Relaxed structures from a DFT study of interstitial As in SiO2 (P3221)

They can include metastable forms and reference structures, such as a clean host or a free molecule. Learned potentials proposed many of the starting structures, and made any amorphous part.

A periodic cell (AsO48Si24, charge -3), relaxed in r2SCAN:
73
Lattice="-4.9196 -8.521 0 -9.8392 0 0 0 0 -10.8317" pbc="T T T"
Si -13.317 -6.371 -10.807
Si -6.277 -2.035 -10.802
Si -8.264 -5.9 -10.598
O -6.763 -6.597 -10.316
O -11.874 -6.008 -10.173
O -9.862 -1.725 -10.156
O -7.549 -1.265 -10.125
O -4.825 -1.818 -10.043
O -2.413 -2.766 -9.827
O -4.362 -7.039 -9.626
O -9.355 -6.508 -9.501
As -7.177 -3.928 -9.343
Si -8.632 -2.129 -9.087
Si -5.871 -6.967 -9.037
Si -10.868 -6.433 -8.968
Si -3.778 -2.472 -9.031
O -6.473 -8.354 -8.452
O -4.209 -3.877 -8.386
O -11.285 -7.847 -8.315
O -9.77 -3.021 -8.109
O -11.021 -5.338 -7.782
O -3.536 -1.4 -7.819
O -8.419 -1.025 -7.836
O -5.872 -6.007 -7.74
Si -5.464 -4.41 -7.456
Si -2.551 -0.259 -7.262
Si -12.321 -8.485 -7.241
Si -10.114 -4.176 -7.111
O -8.332 -7.547 -6.653
O -13.187 -7.282 -6.606
O -6.124 -3.16 -6.593
O -8.846 -4.942 -6.405
O -4.49 -4.895 -6.102
O -1.65 -0.841 -6.066
O -6.497 -0.634 -6.057
O -10.997 -3.507 -5.917
Si -8.556 -6.319 -5.618
Si -3.788 -6.193 -5.507
Si -6.042 -2.059 -5.443
Si -10.968 -2.075 -5.187
O -4.567 -1.907 -4.787
O -9.815 -6.656 -4.667
O -7.258 -6.119 -4.689
O -12.306 -5.779 -4.659
O -9.471 -1.705 -4.717
O -4.783 -6.95 -4.453
O -7.026 -2.499 -4.231
O -2.092 -2.215 -3.911
Si -11.134 -6.427 -3.767
Si -6.105 -6.538 -3.635
Si -8.466 -2.244 -3.569
Si -3.636 -2.071 -3.473
O -11.588 -7.864 -3.216
O -9.058 -3.632 -3.007
O -6.564 -7.789 -2.74
O -5.814 -5.284 -2.674
O -3.955 -3.429 -2.671
O -3.766 -0.729 -2.593
O -10.856 -5.43 -2.529
O -8.373 -1.155 -2.396
Si -7.293 -0.047 -1.883
Si -10.001 -4.248 -1.834
Si -7.711 -8.304 -1.691
Si -5.02 -4.23 -1.745
O -11.008 -3.121 -1.27
O -13.108 -7.415 -1.177
O -6.071 -3.166 -1.213
O -8.489 -7.059 -1.063
O -6.099 -0.716 -1.084
O -4.186 -5.047 -0.604
O -9.094 -4.747 -0.633
O -2.064 -0.746 -0.624
Si -1.383 -2.083 -0.033

A periodic cell (AsO108Si54, charge -3), relaxed in r2SCAN:
163
Lattice="7.3794 -4.2605 -10.8317 0 8.521 -10.8317 7.3794 4.2605 10.8317" pbc="T T T"
As 7.677 4.594 -20.369
O 8.626 5.324 -17.444
Si 6.236 2.283 -16.425
O 7.6 2.695 -15.669
O 7.721 5.948 -15.038
Si 8.591 2.077 -14.554
Si 11.105 6.223 -14.463
Si 6.276 6.226 -14.4
O 7.953 0.696 -14.057
O 5.759 4.837 -13.769
O 10.602 4.844 -13.788
O 8.714 3.101 -13.298
O 11.09 7.375 -13.338
O 6.36 7.351 -13.241
Si 7.35 -0.027 -12.731
Si 4.841 4.193 -12.61
Si 9.65 4.235 -12.636
O 6.388 1.062 -11.993
O 3.891 5.331 -11.987
O 8.714 5.383 -11.988
O 8.584 -0.554 -11.893
O 5.772 3.562 -11.457
O 8.226 7.905 -11.466
O 10.553 3.615 -11.446
O 3.158 7.772 -11.389
O 12.893 7.93 -11.439
Si 8.585 -1.901 -10.819
Si 6.249 2.146 -10.82
Si 11.096 2.248 -10.787
Si 3.81 6.426 -10.796
Si 8.741 6.513 -10.827
Si 13.842 6.842 -10.583
O 10.229 6.683 -10.252
O 5.307 6.728 -10.243
O 7.654 2.416 -10.086
O 7.389 -1.201 -9.934
O 5.153 1.692 -9.724
O 10.136 1.758 -9.592
O 3.004 5.768 -9.563
O 7.755 6.068 -9.618
O 12.739 6.254 -9.461
Si 6.211 -2.187 -9.131
Si 3.728 1.984 -9.04
Si 6.262 6.251 -9.028
Si 11.209 6.328 -9.003
Si 8.687 1.993 -8.923
Si 1.504 5.841 -8.936
O 8.034 9.126 -8.476
O 5.772 4.857 -8.381
O 10.707 4.918 -8.354
O 3.244 9.053 -8.43
O 8.237 0.693 -8.126
O 3.867 3.128 -7.903
O 8.776 3.22 -7.871
O 6.234 -1.166 -7.782
O 6.244 7.36 -7.849
O 10.975 7.42 -7.83
O 1.534 6.87 -7.692
Si 2.048 8.432 -7.474
Si 7.184 -0.061 -7.161
Si 4.792 4.27 -7.229
Si 9.749 4.31 -7.205
Si 7.173 8.532 -7.249
Si 11.94 8.586 -7.231
O 11.229 1.123 -6.574
O 13.846 5.304 -6.61
O 3.902 5.435 -6.582
O 6.282 9.685 -6.569
O 6.217 1.092 -6.537
O 8.805 5.416 -6.497
O 13.122 7.839 -6.392
O 3.11 7.973 -6.188
O 3.292 -0.752 -6.085
O 5.689 3.614 -6.052
O 10.684 3.637 -6.063
O 8.161 7.942 -6.122
O 11.043 9.383 -6.135
O 8.099 -0.679 -5.965
O 0.756 3.441 -5.907
Si 3.67 6.647 -5.515
Si 8.657 -2.101 -5.449
Si 6.227 2.234 -5.416
Si 11.192 2.25 -5.414
Si 8.63 6.583 -5.394
Si 3.746 -2.064 -5.259
Si 1.307 2.055 -5.322
O 7.724 2.459 -4.855
O 10.139 -1.864 -4.844
O 12.652 2.461 -4.764
O 5.088 6.947 -4.764
O 5.24 -1.789 -4.701
O 2.791 2.256 -4.734
O 10.038 6.847 -4.667
O 12.523 6.068 -4.482
O 2.665 6.078 -4.365
O 10.171 1.772 -4.254
O 7.54 6.176 -4.277
O 5.303 1.766 -4.176
O 5.214 10.275 -4.226
O 10.145 10.451 -4.01
Si 11.152 6.262 -3.667
Si 13.613 1.916 -3.564
Si 8.696 2.002 -3.65
Si 6.097 6.469 -3.596
Si 3.826 1.91 -3.541
Si 8.637 10.616 -3.48
O 8.175 0.644 -2.957
O 13.001 0.552 -2.985
O 10.641 4.86 -3.039
O 5.609 5.067 -2.953
O 3.446 0.508 -2.84
O 8.142 9.243 -2.816
O 3.844 3.151 -2.514
O 8.692 3.181 -2.547
O 13.734 3.055 -2.435
O 11.319 7.297 -2.44
O 6.176 7.6 -2.443
O 8.653 11.797 -2.39
Si 9.653 4.293 -1.88
Si 7.27 0.002 -1.782
Si 12.039 -0.029 -1.811
Si 4.717 4.313 -1.836
Si 2.337 0.042 -1.723
Si 7.112 8.701 -1.669
O 11.084 1.178 -1.305
O 1.565 1.349 -1.296
O 8.739 5.473 -1.27
O 6.319 1.129 -1.133
O 3.775 5.401 -1.121
O 6.275 9.9 -1.03
O 5.684 3.653 -0.722
O 10.495 3.65 -0.682
O 8.014 7.87 -0.599
Si 11.052 2.244 -0.081
Si 6.151 2.286 -0.011
Si 8.612 6.505 -0.028
O 12.447 2.543 0.568
O 10.065 6.726 0.649
O 2.681 2.593 0.741
O 7.571 2.6 0.677
O 5.185 6.749 0.677
O 7.905 10.334 0.663
O 9.977 1.678 0.988
O 5.133 1.778 1.119
O 7.626 5.895 1.108
Si 8.611 1.978 1.74
Si 3.673 1.963 1.816
Si 6.198 6.175 1.803
O 5.645 4.786 2.412
O 12.409 1.051 2.487
O 10.589 4.887 2.487
O 8.438 8.69 2.567
O 8.797 3.02 2.956
O 6.325 7.232 3.02
O 3.829 3.014 3.057
Si 4.745 4.197 3.625
Si 9.717 4.157 3.625
Si 7.33 8.321 3.677
O 8.733 5.228 4.319
O 5.718 3.65 4.801
Si 6.22 2.26 5.451
O 7.682 2.481 6.097
O 7.686 5.814 6.659

A periodic cell (AsO48Si24, charge -3), relaxed in r2SCAN:
73
Lattice="-4.9196 -8.521 0 -9.8392 0 0 0 0 -10.8317" pbc="T T T"
Si -3.7 -6.123 -10.801
O -9.55 -1.85 -10.186
O -4.646 -1.735 -10.187
O -7.437 -5.765 -10.068
O -12.159 -5.855 -10.029
O -9.673 -6.917 -9.838
O -4.885 -6.469 -9.77
O -7.058 -2.595 -9.72
O -2.175 -2.478 -9.62
Si -11.035 -6.548 -9.104
Si -6.339 -6.279 -9.063
Si -8.53 -2.415 -9.085
Si -3.635 -2.189 -9.012
O -11.659 -7.961 -8.635
O -6.722 -7.692 -8.366
O -9.039 -3.736 -8.349
O -4.167 -3.537 -8.303
O -8.418 -1.296 -7.905
O -3.58 -1.033 -7.894
O -10.859 -5.544 -7.838
O -6.091 -5.235 -7.83
Si -7.495 -0.09 -7.38
Si -7.541 -8.446 -7.196
Si -9.926 -4.399 -7.183
Si -5.03 -4.255 -7.135
O -13.352 -7.507 -6.69
O -10.83 -3.253 -6.48
O -6.33 -0.604 -6.402
O -8.452 -7.477 -6.32
O -5.851 -3.165 -6.275
O -1.532 -0.697 -6.287
O -4.003 -5.019 -6.155
O -8.912 -5.025 -6.13
Si -13.257 -6.394 -5.51
Si -10.834 -1.978 -5.469
Si -5.875 -1.788 -5.418
Si -8.484 -6.258 -5.176
O -11.777 -6.269 -4.965
O -9.383 -1.592 -4.899
O -6.89 -6.222 -4.799
O -4.391 -1.51 -4.847
O -4.415 -6.871 -4.334
O -2.007 -2.296 -4.252
O -6.891 -1.85 -4.204
O -9.517 -6.849 -4.081
Si -5.842 -6.616 -3.646
Si -8.419 -2.127 -3.648
Si -3.467 -2.062 -3.632
Si -10.979 -6.402 -3.441
As -8.442 -4.215 -3.088
O -4.128 -3.43 -3.099
O -6.307 -7.986 -2.943
O -11.687 -7.777 -2.924
O -11.449 -4.939 -2.895
O -5.647 -5.473 -2.53
O -8.623 -1.006 -2.451
O -3.427 -0.992 -2.423
Si -4.927 -4.18 -1.918
Si -12.546 -8.461 -1.773
Si -7.314 -8.442 -1.759
Si -10.247 -4.51 -1.705
O -10.155 -6.214 -1.487
O -11.134 -3.155 -1.201
O -5.893 -3.112 -1.206
O -7.981 -7.173 -1.131
O -13.435 -7.363 -0.988
O -3.971 -4.734 -0.741
O -6.67 -0.671 -0.677
O -1.582 -0.652 -0.58
Si -8.852 -6.103 -0.207
O -9.318 -4.513 -0.214
Si -11.004 -2.1 -0.015
Si -6.082 -2.022 -0.045

A periodic cell (AsO108Si54, charge -3), relaxed in r2SCAN:
163
Lattice="7.3794 -4.2605 -10.8317 0 8.521 -10.8317 7.3794 4.2605 10.8317" pbc="T T T"
O 8.841 5.453 -17.389
O 5.814 3.63 -17.057
Si 6.23 2.455 -15.986
O 7.863 2.352 -15.673
O 7.792 6.575 -15.217
Si 6.309 6.308 -14.557
Si 8.813 1.892 -14.462
Si 11.195 6.326 -14.528
As 6.261 4.198 -13.985
O 10.569 4.96 -13.962
O 8.269 0.52 -13.827
O 9.035 2.96 -13.271
O 6.224 7.428 -13.341
O 11.249 7.408 -13.326
Si 9.772 4.269 -12.731
Si 7.381 0.022 -12.564
Si 4.51 3.846 -12.475
O 4.619 2.215 -12.056
O 3.6 5.225 -12.05
O 8.836 5.366 -12.032
O 6.763 1.19 -11.739
O 8.402 -0.762 -11.583
O 10.841 3.768 -11.615
O 3.242 7.745 -11.484
O 8.138 7.853 -11.523
O 13.087 7.893 -11.48
O 5.536 4.038 -11.06
Si 5.931 2.414 -10.925
Si 11.133 2.35 -10.902
Si 3.724 6.307 -10.885
Si 8.684 6.477 -10.884
O 5.164 6.648 -10.23
O 10.136 6.769 -10.23
O 7.42 2.838 -10.121
O 9.923 1.883 -9.961
O 7.699 5.988 -9.712
O 12.583 6.004 -9.691
O 7.73 -2.461 -9.638
O 5.189 1.692 -9.589
O 2.733 5.927 -9.64
Si 8.495 2.129 -9.224
Si 6.212 6.159 -9.117
Si 11.123 6.27 -9.051
Si 6.25 -2.224 -9.044
Si 3.752 1.995 -8.985
Si 1.303 6.27 -8.998
O 8.002 0.678 -8.682
O 13.062 9.166 -8.478
O 10.573 4.902 -8.399
O 8.175 9.143 -8.443
O 5.785 4.836 -8.313
O 3.42 9.15 -8.252
O 6.277 7.369 -8.011
O 8.813 3 -7.884
O 11.194 7.423 -7.931
O 1.437 7.475 -7.926
O 6.318 -1.139 -7.847
O 3.85 3.072 -7.77
Si 7.287 0.074 -7.381
Si 9.648 4.214 -7.26
Si 7.212 8.475 -7.323
Si 12.185 8.522 -7.274
Si 4.805 4.229 -7.204
Si 2.373 8.54 -7.179
O 8.592 5.285 -6.668
O 6.403 1.153 -6.565
O 3.875 5.416 -6.63
O 6.295 9.615 -6.624
O 11.268 9.68 -6.616
O 8.469 -0.472 -6.42
O 11.254 1.137 -6.45
O 13.638 5.471 -6.351
O 8.137 7.826 -6.174
O 3.192 -0.632 -6.067
O 10.6 3.646 -6.082
O 5.697 3.634 -5.992
O 0.801 3.659 -6.024
O 3.235 7.865 -5.991
Si 8.837 -1.785 -5.563
Si 8.68 6.444 -5.537
Si 3.821 -1.989 -5.443
Si 6.253 2.247 -5.391
Si 1.288 2.28 -5.372
Si 11.146 2.324 -5.351
Si 3.822 6.478 -5.423
O 10.195 6.574 -5.084
O 5.258 -1.607 -4.854
O 10.321 -1.61 -4.925
O 5.297 6.742 -4.818
O 2.766 2.456 -4.745
O 7.681 2.547 -4.708
O 12.593 2.596 -4.694
O 5.231 1.709 -4.256
O 2.907 5.872 -4.25
O 7.745 6.041 -4.273
O 5.3 10.278 -4.259
O 10.198 10.262 -4.294
O 10.144 1.851 -4.172
O 12.509 5.949 -4.202
Si 11.017 6.322 -3.676
Si 8.742 10.468 -3.668
Si 3.785 1.977 -3.588
Si 6.287 6.251 -3.637
Si 8.678 2.062 -3.532
Si 13.603 2.109 -3.527
O 10.421 4.922 -3.064
O 5.789 4.854 -2.998
O 8.116 9.125 -3.045
O 3.26 0.624 -2.895
O 8.166 0.661 -2.934
O 13.072 0.709 -2.918
O 10.686 7.637 -2.825
O 3.895 3.132 -2.458
O 6.309 7.357 -2.456
O 8.762 11.6 -2.518
O 8.701 3.149 -2.341
O 13.7 3.197 -2.345
Si 2.333 -0.107 -1.787
Si 7.193 -0.021 -1.833
Si 12.149 0.025 -1.788
Si 4.837 4.276 -1.825
Si 9.675 4.33 -1.781
Si 7.241 8.526 -1.837
O 3.966 5.464 -1.191
O 6.299 9.671 -1.192
O 1.365 0.961 -1.072
O 6.291 1.134 -1.14
O 11.194 1.124 -1.097
O 8.742 5.409 -1.027
O 10.666 3.662 -0.69
O 5.743 3.647 -0.643
O 8.156 7.94 -0.65
Si 1.388 2.156 0.01
Si 6.284 2.272 -0.003
Si 11.18 2.314 0.005
Si 6.227 10.767 -0.005
Si 8.663 6.588 0.071
O 7.763 2.514 0.588
O 12.659 2.551 0.601
O 2.857 2.34 0.65
O 7.676 11.008 0.652
O 5.096 6.83 0.79
O 10.05 6.865 0.809
O 5.342 1.809 1.228
O 10.204 1.862 1.219
O 7.59 6.152 1.199
Si 8.71 2.024 1.803
Si 3.867 1.988 1.852
Si 6.168 6.384 1.906
O 10.513 4.886 2.461
O 5.714 4.969 2.532
O 8.082 9.237 2.567
O 3.861 3.185 2.941
O 8.669 3.121 2.988
O 6.236 7.487 3.078
Si 9.615 4.263 3.639
Si 4.79 4.29 3.662
Si 7.159 8.644 3.768
O 8.682 5.388 4.322
O 5.755 3.603 4.757
Si 6.287 2.215 5.373
O 7.76 2.446 5.969
O 7.667 6.082 6.644

A periodic cell (AsO48Si24, charge -1), relaxed in r2SCAN:
73
Lattice="-4.9196 -8.521 0 -9.8392 0 0 0 0 -10.8317" pbc="T T T"
Si -6.151 -1.964 -10.792
Si -8.525 -6.248 -10.689
O -12.047 -6.05 -10.224
O -9.583 -1.733 -10.126
O -4.723 -1.734 -10.078
O -4.662 -6.977 -9.956
O -7.104 -6.023 -9.97
O -2.267 -2.654 -9.898
O -7.224 -2.483 -9.722
O -9.603 -6.722 -9.581
Si -3.641 -2.425 -9.082
Si -5.96 -6.724 -9.046
Si -11.111 -6.585 -9.024
Si -8.62 -2.308 -8.897
O -4.181 -3.852 -8.552
O -6.512 -8.142 -8.511
O -9.577 -3.612 -8.532
O -11.6 -7.993 -8.424
O -3.318 -1.406 -7.872
O -5.568 -5.841 -7.796
O -11.178 -5.525 -7.794
O -8.643 -1.05 -7.836
Si -10.211 -4.361 -7.263
Si -5.138 -4.311 -7.265
Si -2.456 -0.202 -7.281
Si -12.543 -8.498 -7.191
As -7.228 -3.494 -6.84
O -5.364 -2.55 -6.827
O -8.328 -7.563 -6.667
O -13.362 -7.259 -6.573
O -9.019 -5.064 -6.38
O -11.003 -3.336 -6.325
O -1.501 -0.725 -6.082
O -4.185 -4.742 -5.981
O -6.702 -0.523 -5.981
Si -8.536 -6.402 -5.577
Si -3.676 -6.157 -5.406
Si -6.009 -1.895 -5.417
Si -10.934 -2.079 -5.307
O -7.187 -6.062 -4.777
O -12.097 -5.927 -4.662
O -9.437 -1.912 -4.735
O -4.563 -1.571 -4.705
O -9.65 -6.818 -4.507
O -4.704 -6.741 -4.293
O -2.118 -2.368 -4.098
O -6.857 -2.314 -4.045
Si -10.989 -6.53 -3.664
Si -6.141 -6.488 -3.622
Si -8.388 -2.273 -3.554
Si -3.626 -2.157 -3.549
O -11.433 -7.938 -3.019
O -4.16 -3.565 -2.961
O -6.656 -7.847 -2.926
O -8.823 -3.691 -2.909
O -10.719 -5.45 -2.489
O -6.052 -5.331 -2.494
O -8.486 -1.111 -2.427
O -3.598 -1.089 -2.332
Si -12.409 -8.5 -1.859
Si -9.842 -4.282 -1.8
Si -5.113 -4.198 -1.824
Si -7.529 -8.496 -1.729
O -13.298 -7.251 -1.376
O -10.791 -3.111 -1.244
O -6.032 -3.072 -1.138
O -8.425 -7.368 -1.014
O -4.183 -4.854 -0.674
O -1.623 -0.635 -0.655
O -8.996 -4.881 -0.562
O -6.61 -0.563 -0.636
Si -3.631 -6.262 -0.119
Si -10.963 -2.042 -0.029

A periodic cell (AsO108Si54, charge -1), relaxed in r2SCAN:
163
Lattice="7.3794 -4.2605 -10.8317 0 8.521 -10.8317 7.3794 4.2605 10.8317" pbc="T T T"
As 7.743 4.997 -17.767
O 7.558 2.449 -15.648
O 7.842 6.366 -14.986
Si 8.631 1.994 -14.537
Si 6.324 6.31 -14.47
Si 11.19 6.425 -14.309
O 8.14 0.612 -13.87
O 6.016 4.825 -13.902
O 10.53 5.014 -13.871
O 8.744 3.127 -13.391
O 6.201 7.414 -13.279
O 11.417 7.297 -12.972
Si 4.987 4.223 -12.812
Si 7.262 -0.008 -12.668
Si 9.645 4.285 -12.73
O 4.064 5.448 -12.324
O 6.316 1.124 -12.013
O 8.652 5.353 -12.04
O 8.276 -0.576 -11.554
O 10.611 3.649 -11.589
O 5.769 3.635 -11.526
O 3.2 7.777 -11.489
O 8.12 7.877 -11.509
O 13.36 7.932 -11.392
Si 3.806 6.358 -11.019
Si 6.244 2.246 -10.854
Si 8.631 6.482 -10.888
O 10.112 6.665 -10.295
O 7.697 2.482 -10.202
O 5.159 6.65 -10.193
O 2.769 5.505 -10.122
O 7.587 -2.485 -9.866
O 5.222 1.78 -9.699
O 10.159 1.799 -9.708
O 7.657 6.007 -9.693
O 12.575 6.075 -9.649
Si 1.484 5.831 -9.209
Si 11.075 6.229 -9.081
Si 3.788 1.975 -8.997
Si 8.704 1.981 -9.045
Si 6.199 6.208 -9.04
Si 6.378 -2.365 -8.77
O 3.275 9.022 -8.496
O 12.831 9.055 -8.451
O 8.206 0.601 -8.388
O 5.745 4.809 -8.383
O 10.613 4.819 -8.439
O 8.102 9.133 -8.394
O 1.969 6.773 -8.032
O 8.757 3.08 -7.862
O 6.265 7.337 -7.884
O 10.952 7.346 -7.921
O 3.88 3.075 -7.812
O 6.349 -1.073 -7.709
Si 2.293 8.25 -7.443
Si 11.94 8.441 -7.263
Si 7.248 0.133 -7.162
Si 9.707 4.219 -7.242
Si 4.798 4.252 -7.198
Si 7.197 8.481 -7.226
O 13.804 5.388 -6.789
O 6.298 1.351 -6.671
O 11.228 1.087 -6.575
O 8.761 5.35 -6.592
O 3.873 5.418 -6.616
O 9.218 -2.405 -6.452
O 6.257 9.593 -6.534
O 11.101 9.617 -6.55
O 0.786 3.588 -6.067
O 10.669 3.605 -6.097
O 12.778 7.675 -6.108
O 3.227 7.926 -6.126
O 8.166 7.852 -6.092
O 3.268 -0.644 -6.023
O 5.703 3.745 -5.961
O 8.15 -0.152 -5.833
Si 13.54 6.382 -5.54
Si 3.737 6.553 -5.475
Si 3.771 -2.042 -5.393
Si 1.327 2.219 -5.407
Si 11.163 2.221 -5.424
Si 6.25 2.342 -5.394
Si 8.672 6.47 -5.432
Si 8.863 -1.472 -5.213
O 5.254 -1.847 -4.794
O 12.617 2.437 -4.762
O 2.781 2.456 -4.757
O 10.117 6.662 -4.752
O 5.17 6.787 -4.762
O 7.685 2.596 -4.705
O 10.244 -1.19 -4.427
O 12.564 5.703 -4.438
O 2.698 6.007 -4.36
O 5.255 1.745 -4.266
O 10.136 1.782 -4.259
O 7.635 5.999 -4.289
O 10.154 10.269 -4.21
O 5.199 10.367 -4.236
Si 11.202 6.127 -3.681
Si 3.799 1.95 -3.606
Si 8.694 2.014 -3.583
Si 13.628 1.961 -3.595
Si 6.186 6.25 -3.633
Si 8.679 10.501 -3.608
O 3.316 0.544 -2.978
O 8.133 0.628 -2.977
O 5.678 4.861 -2.991
O 13.127 0.579 -2.936
O 10.676 4.82 -2.906
O 8.148 9.132 -2.942
O 11.466 7.323 -2.631
O 6.278 7.358 -2.456
O 8.721 11.653 -2.479
O 3.854 3.064 -2.435
O 8.83 3.055 -2.355
O 13.704 3.084 -2.436
Si 2.334 -0.036 -1.825
Si 7.185 0.011 -1.822
Si 4.759 4.245 -1.815
Si 7.214 8.488 -1.79
Si 9.774 4.198 -1.717
Si 12.33 0.01 -1.647
O 1.471 1.17 -1.218
O 6.293 1.178 -1.167
O 3.816 5.398 -1.201
O 8.813 5.349 -1.124
O 6.283 9.614 -1.107
O 11.437 1.167 -0.992
O 8.164 7.837 -0.657
O 5.706 3.669 -0.638
O 10.719 3.625 -0.544
Si 3.756 6.547 -0.066
Si 1.32 2.278 -0.045
Si 6.224 2.285 0.01
Si 8.688 6.473 0.024
Si 6.287 10.741 0.061
Si 11.28 2.279 0.186
O 5.218 6.784 0.587
O 2.748 2.509 0.672
O 7.678 2.526 0.663
O 10.121 6.729 0.707
O 7.746 10.825 0.723
O 12.627 2.572 0.972
O 5.216 1.754 1.145
O 7.646 5.958 1.144
O 10.125 1.72 1.183
Si 3.749 1.937 1.806
Si 8.677 1.984 1.815
Si 6.179 6.207 1.759
O 8.235 8.753 2.276
O 5.624 4.821 2.351
O 10.662 4.844 2.473
O 3.866 3.032 2.986
O 8.771 3.087 2.997
O 6.25 7.256 2.991
Si 7.275 8.382 3.527
Si 4.773 4.206 3.581
Si 9.722 4.221 3.629
O 8.779 5.368 4.257
O 5.777 3.629 4.71
Si 6.22 2.245 5.409
O 7.694 2.443 6.032
O 7.703 5.983 6.585

A periodic cell (AsO48Si24, charge -1), relaxed in r2SCAN:
73
Lattice="-4.9196 -8.521 0 -9.8392 0 0 0 0 -10.8317" pbc="T T T"
Si -3.697 -6.165 -10.81
Si -10.94 -2.037 -10.759
Si -5.904 -1.679 -10.665
O -7.238 -6.114 -10.167
O -9.445 -1.848 -10.184
O -12.106 -5.926 -10.08
O -4.51 -1.355 -9.922
O -9.651 -6.903 -9.735
O -4.729 -6.764 -9.706
O -2.096 -2.361 -9.529
O -6.89 -2.316 -9.53
Si -11.044 -6.527 -9.027
Si -6.165 -6.505 -9.026
Si -8.425 -2.288 -9.01
Si -3.551 -2.134 -8.879
O -11.559 -7.927 -8.422
O -8.906 -3.705 -8.397
O -4.144 -3.566 -8.42
O -6.633 -7.847 -8.26
O -10.809 -5.43 -7.86
O -6.065 -5.302 -7.947
O -8.5 -1.187 -7.826
O -3.451 -1.188 -7.58
Si -5.104 -4.194 -7.275
Si -7.57 -0.007 -7.252
Si -9.868 -4.278 -7.218
Si -7.438 -8.52 -7.025
O -13.45 -7.335 -6.769
O -10.768 -3.109 -6.578
O -5.988 -3.025 -6.622
O -8.383 -7.427 -6.319
O -4.205 -4.879 -6.117
O -6.624 -0.543 -6.059
O -8.95 -4.901 -6.049
O -1.503 -0.626 -5.956
Si -3.688 -6.296 -5.543
Si -6.129 -1.949 -5.415
Si -8.513 -6.224 -5.251
Si -10.918 -2.065 -5.328
O -12.061 -6.119 -4.898
O -4.699 -1.712 -4.7
O -4.682 -6.955 -4.478
O -7.099 -5.959 -4.53
O -9.563 -1.831 -4.545
O -2.27 -2.655 -4.392
O -7.194 -2.512 -4.382
O -9.611 -6.629 -4.14
Si -6.003 -6.72 -3.597
Si -11.142 -6.535 -3.639
Si -3.679 -2.402 -3.639
Si -8.481 -2.386 -3.376
O -6.633 -8.123 -3.102
O -4.292 -3.78 -3.073
O -11.558 -7.941 -2.98
O -9.422 -3.743 -3.024
O -11.321 -5.411 -2.483
O -3.433 -1.387 -2.404
O -8.564 -1.036 -2.397
O -5.607 -5.887 -2.316
Si -12.503 -8.458 -1.76
Si -10.272 -4.388 -1.821
Si -5.217 -4.343 -1.818
Si -2.54 -0.183 -1.845
As -7.282 -3.491 -1.464
O -8.425 -7.593 -1.182
O -13.369 -7.255 -1.149
O -5.482 -2.627 -1.071
O -11.037 -3.253 -0.981
O -9.314 -5.211 -0.814
O -1.539 -0.679 -0.672
O -4.23 -4.764 -0.551
O -6.63 -0.412 -0.522
Si -8.633 -6.458 -0.063
